Relaxed structures: GaAlP2

The amount of Zn in GaAlP2 was varied, by putting it in place of one Ga atom (site 2 of 2) in cells of 32 and 16 atoms. In each cell the atoms and the lattice relaxed.

GaAlP2 (Cm), relaxed in PBE (VASP):
{"group": "Cm", "cell": {"a": 14.438, "b": 3.885, "c": 6.724, "beta": 117.74}, "sites": [["Al", "2a", 0.0002, 0, 0.6677], ["Al", "2a", 0.2503, 0.5, 0.0836], ["Ga", "2a", 0.2498, 0, 0.5828], ["Ga", "2a", 0.4999, 0, 0.1664], ["P", "2a", 0.0626, 0, 0.3967], ["P", "2a", 0.0632, 0.5, 0.8958], ["P", "2a", 0.3126, 0, 0.9796], ["P", "2a", 0.3133, 0.5, 0.4794]]}

Zn substituting for Ga (site 2 of 2) in GaAlP2 (Cm), 12.5% Zn, relaxed in PBE (VASP):
32
Lattice="-3.1211 3.8777 5.9399 3.1211 3.8777 -5.9399 -11.3373 -3.8777 -5.9551" pbc="T T T"
P -5.709 0 -8.043
P -9.578 0 -7.562
P -2.351 1.939 -7.554
Zn -7.493 0 -6.46
P -7.256 -1.928 -5.079
P -7.256 1.928 -5.079
P -0.033 3.878 -5.073
P -11.134 -1.943 -4.582
P -3.917 0 -4.581
P -11.134 1.943 -4.582
P -3.903 3.878 -4.572
Al -12.362 0 -3.973
Al -5.161 1.946 -3.977
Al 2.075 3.878 -3.951
Al -9.007 -1.954 -3.479
Al -9.007 1.954 -3.479
Al -1.785 3.878 -3.466
P -8.833 0 -2.112
P -1.605 1.934 -2.107
P -1.605 5.822 -2.107
P -12.699 0 -1.616
P -5.472 1.939 -1.614
Ga -6.719 0 -0.998
Ga 0.516 1.953 -0.998
Ga -6.729 3.878 -1.016
Ga 0.516 5.802 -0.998
Ga -10.589 0 -0.479
Ga -3.361 1.939 -0.499
Ga -3.361 5.817 -0.499
P -3.15 3.878 0.875
Al -8.282 1.931 1.962
Al -4.923 3.878 2.465

Zn substituting for Ga (site 2 of 2) in GaAlP2 (Cm), 25% Zn, relaxed in PBE (VASP):
16
Lattice="-4.1098 1.9367 -5.9393 7.2191 1.9291 0.0142 3.1209 -3.8939 -5.9374" pbc="T T T"
Al 5.174 -0.033 -9.888
Al 1.332 -0.03 -9.397
P 1.511 -1.96 -8.027
P 4.869 -0.015 -7.537
Ga 3.625 -1.948 -6.944
Ga 3.625 1.907 -6.929
Zn 6.958 -0.011 -6.422
Ga -0.242 1.928 -6.395
P 7.189 -1.95 -5.066
P -0.023 -0.02 -5.063
P 3.318 -1.955 -4.567
P 3.32 1.935 -4.56
Al 2.083 -0.006 -3.958
Al 5.446 1.946 -3.454
P 5.61 -0.01 -2.096
P 1.757 -0.005 -1.597
